Relaxed structures: Pb4S2SeTe

Hydrostatic pressure was applied to Pb4S2SeTe. The atoms and the lattice relaxed at each pressure.

Pb4S2SeTe (I-4m2), relaxed in HSE06 (our DFT code):
{"group": "I-4m2", "cell": {"a": 6.193, "c": 12.283}, "sites": [["Pb", "4e", 0, 0, 0.2361], ["Pb", "4f", 0, 0.5, 0.0072], ["S", "2a", 0, 0, 0], ["S", "2c", 0, 0.5, 0.25], ["Se", "2d", 0, 0.5, 0.75], ["Te", "2b", 0, 0, 0.5]]}

Pb4S2SeTe (I-4m2), relaxed in PBEsol (our DFT code):
{"group": "I-4m2", "cell": {"a": 6.12, "c": 12.152}, "sites": [["Pb", "4e", 0, 0, 0.2364], ["Pb", "4f", 0, 0.5, 0.0069], ["S", "2a", 0, 0, 0], ["S", "2c", 0, 0.5, 0.25], ["Se", "2d", 0, 0.5, 0.75], ["Te", "2b", 0, 0, 0.5]]}

Pb4S2SeTe (I-4m2), relaxed in AM05 (VASP):
{"group": "I-4m2", "cell": {"a": 6.135, "c": 12.177}, "sites": [["Pb", "4e", 0, 0, 0.2363], ["Pb", "4f", 0, 0.5, 0.007], ["S", "2a", 0, 0, 0], ["S", "2c", 0, 0.5, 0.25], ["Se", "2d", 0, 0.5, 0.75], ["Te", "2b", 0, 0, 0.5]]}

Pb4S2SeTe (I-4m2), relaxed in MS-B86bl (VASP):
{"group": "I-4m2", "cell": {"a": 6.208, "c": 12.32}, "sites": [["Pb", "4e", 0, 0, 0.2369], ["Pb", "4f", 0, 0.5, 0.0068], ["S", "2a", 0, 0, 0], ["S", "2c", 0, 0.5, 0.25], ["Se", "2d", 0, 0.5, 0.75], ["Te", "2b", 0, 0, 0.5]]}

Pb4S2SeTe (I-4m2), relaxed in r2SCAN+SOC (our DFT code):
{"group": "I-4m2", "cell": {"a": 6.185, "c": 12.281}, "sites": [["Pb", "4e", 0, 0, 0.2358], ["Pb", "4f", 0, 0.5, 0.0074], ["S", "2a", 0, 0, 0], ["S", "2c", 0, 0.5, 0.25], ["Se", "2d", 0, 0.5, 0.75], ["Te", "2b", 0, 0, 0.5]]}

Pb4S2SeTe (I-4m2), relaxed in HISS (our DFT code):
{"group": "I-4m2", "cell": {"a": 6.171, "c": 12.244}, "sites": [["Pb", "4e", 0, 0, 0.236], ["Pb", "4f", 0, 0.5, 0.0073], ["S", "2a", 0, 0, 0], ["S", "2c", 0, 0.5, 0.25], ["Se", "2d", 0, 0.5, 0.75], ["Te", "2b", 0, 0, 0.5]]}

Pb4S2SeTe (I-4m2), relaxed in LDA (CP2K):
{"group": "I-4m2", "cell": {"a": 6.024, "c": 11.968}, "sites": [["Pb", "4e", 0, 0, 0.2366], ["Pb", "4f", 0, 0.5, 0.0066], ["S", "2a", 0, 0, 0], ["S", "2c", 0, 0.5, 0.25], ["Se", "2d", 0, 0.5, 0.75], ["Te", "2b", 0, 0, 0.5]]}

Pb4S2SeTe (I-4m2), at 0.5 GPa, relaxed in HSE06 (our DFT code):
{"group": "I-4m2", "cell": {"a": 6.173, "c": 12.245}, "sites": [["Pb", "4e", 0, 0, 0.2362], ["Pb", "4f", 0, 0.5, 0.0071], ["S", "2a", 0, 0, 0], ["S", "2c", 0, 0.5, 0.25], ["Se", "2d", 0, 0.5, 0.75], ["Te", "2b", 0, 0, 0.5]]}

Pb4S2SeTe (I-4m2), at 0.5 GPa, relaxed in PBEsol (our DFT code):
{"group": "I-4m2", "cell": {"a": 6.1, "c": 12.116}, "sites": [["Pb", "4e", 0, 0, 0.2365], ["Pb", "4f", 0, 0.5, 0.0068], ["S", "2a", 0, 0, 0], ["S", "2c", 0, 0.5, 0.25], ["Se", "2d", 0, 0.5, 0.75], ["Te", "2b", 0, 0, 0.5]]}

Pb4S2SeTe (I-4m2), at 0.5 GPa, relaxed in r2SCAN (our DFT code):
{"group": "I-4m2", "cell": {"a": 6.18, "c": 12.265}, "sites": [["Pb", "4e", 0, 0, 0.2362], ["Pb", "4f", 0, 0.5, 0.0071], ["S", "2a", 0, 0, 0], ["S", "2c", 0, 0.5, 0.25], ["Se", "2d", 0, 0.5, 0.75], ["Te", "2b", 0, 0, 0.5]]}

Pb4S2SeTe (I-4m2), at 0.5 GPa, relaxed in HISS (our DFT code):
{"group": "I-4m2", "cell": {"a": 6.152, "c": 12.208}, "sites": [["Pb", "4e", 0, 0, 0.2361], ["Pb", "4f", 0, 0.5, 0.0072], ["S", "2a", 0, 0, 0], ["S", "2c", 0, 0.5, 0.25], ["Se", "2d", 0, 0.5, 0.75], ["Te", "2b", 0, 0, 0.5]]}

Pb4S2SeTe (I-4m2), at 1 GPa, relaxed in HSE06 (our DFT code):
{"group": "I-4m2", "cell": {"a": 6.153, "c": 12.208}, "sites": [["Pb", "4e", 0, 0, 0.2363], ["Pb", "4f", 0, 0.5, 0.007], ["S", "2a", 0, 0, 0], ["S", "2c", 0, 0.5, 0.25], ["Se", "2d", 0, 0.5, 0.75], ["Te", "2b", 0, 0, 0.5]]}

Pb4S2SeTe (I-4m2), at 1 GPa, relaxed in PBEsol (our DFT code):
{"group": "I-4m2", "cell": {"a": 6.082, "c": 12.082}, "sites": [["Pb", "4e", 0, 0, 0.2365], ["Pb", "4f", 0, 0.5, 0.0068], ["S", "2a", 0, 0, 0], ["S", "2c", 0, 0.5, 0.25], ["Se", "2d", 0, 0.5, 0.75], ["Te", "2b", 0, 0, 0.5]]}

Pb4S2SeTe (I-4m2), at 1 GPa, relaxed in r2SCAN (our DFT code):
{"group": "I-4m2", "cell": {"a": 6.161, "c": 12.229}, "sites": [["Pb", "4e", 0, 0, 0.2363], ["Pb", "4f", 0, 0.5, 0.007], ["S", "2a", 0, 0, 0], ["S", "2c", 0, 0.5, 0.25], ["Se", "2d", 0, 0.5, 0.75], ["Te", "2b", 0, 0, 0.5]]}

Pb4S2SeTe (I-4m2), at 1 GPa, relaxed in HISS (our DFT code):
{"group": "I-4m2", "cell": {"a": 6.133, "c": 12.174}, "sites": [["Pb", "4e", 0, 0, 0.2362], ["Pb", "4f", 0, 0.5, 0.0072], ["S", "2a", 0, 0, 0], ["S", "2c", 0, 0.5, 0.25], ["Se", "2d", 0, 0.5, 0.75], ["Te", "2b", 0, 0, 0.5]]}

Pb4S2SeTe (I-4m2), at 1.5 GPa, relaxed in HSE06 (our DFT code):
{"group": "I-4m2", "cell": {"a": 6.134, "c": 12.173}, "sites": [["Pb", "4e", 0, 0, 0.2364], ["Pb", "4f", 0, 0.5, 0.007], ["S", "2a", 0, 0, 0], ["S", "2c", 0, 0.5, 0.25], ["Se", "2d", 0, 0.5, 0.75], ["Te", "2b", 0, 0, 0.5]]}

Pb4S2SeTe (I-4m2), at 1.5 GPa, relaxed in PBEsol (our DFT code):
{"group": "I-4m2", "cell": {"a": 6.065, "c": 12.049}, "sites": [["Pb", "4e", 0, 0, 0.2366], ["Pb", "4f", 0, 0.5, 0.0067], ["S", "2a", 0, 0, 0], ["S", "2c", 0, 0.5, 0.25], ["Se", "2d", 0, 0.5, 0.75], ["Te", "2b", 0, 0, 0.5]]}

Pb4S2SeTe (I-4m2), at 1.5 GPa, relaxed in AM05 (VASP):
{"group": "I-4m2", "cell": {"a": 6.077, "c": 12.07}, "sites": [["Pb", "4e", 0, 0, 0.2366], ["Pb", "4f", 0, 0.5, 0.0068], ["S", "2a", 0, 0, 0], ["S", "2c", 0, 0.5, 0.25], ["Se", "2d", 0, 0.5, 0.75], ["Te", "2b", 0, 0, 0.5]]}

Pb4S2SeTe (I-4m2), at 1.5 GPa, relaxed in MS-B86bl (VASP):
{"group": "I-4m2", "cell": {"a": 6.145, "c": 12.203}, "sites": [["Pb", "4e", 0, 0, 0.2372], ["Pb", "4f", 0, 0.5, 0.0065], ["S", "2a", 0, 0, 0], ["S", "2c", 0, 0.5, 0.25], ["Se", "2d", 0, 0.5, 0.75], ["Te", "2b", 0, 0, 0.5]]}

Pb4S2SeTe (I-4m2), at 1.5 GPa, relaxed in r2SCAN+SOC (our DFT code):
{"group": "I-4m2", "cell": {"a": 6.126, "c": 12.169}, "sites": [["Pb", "4e", 0, 0, 0.2361], ["Pb", "4f", 0, 0.5, 0.0071], ["S", "2a", 0, 0, 0], ["S", "2c", 0, 0.5, 0.25], ["Se", "2d", 0, 0.5, 0.75], ["Te", "2b", 0, 0, 0.5]]}

Pb4S2SeTe (I-4m2), at 1.5 GPa, relaxed in HISS (our DFT code):
{"group": "I-4m2", "cell": {"a": 6.115, "c": 12.141}, "sites": [["Pb", "4e", 0, 0, 0.2363], ["Pb", "4f", 0, 0.5, 0.0071], ["S", "2a", 0, 0, 0], ["S", "2c", 0, 0.5, 0.25], ["Se", "2d", 0, 0.5, 0.75], ["Te", "2b", 0, 0, 0.5]]}

Pb4S2SeTe (I-4m2), at 1.5 GPa, relaxed in LDA (CP2K):
{"group": "I-4m2", "cell": {"a": 5.976, "c": 11.874}, "sites": [["Pb", "4e", 0, 0, 0.2368], ["Pb", "4f", 0, 0.5, 0.0064], ["S", "2a", 0, 0, 0], ["S", "2c", 0, 0.5, 0.25], ["Se", "2d", 0, 0.5, 0.75], ["Te", "2b", 0, 0, 0.5]]}
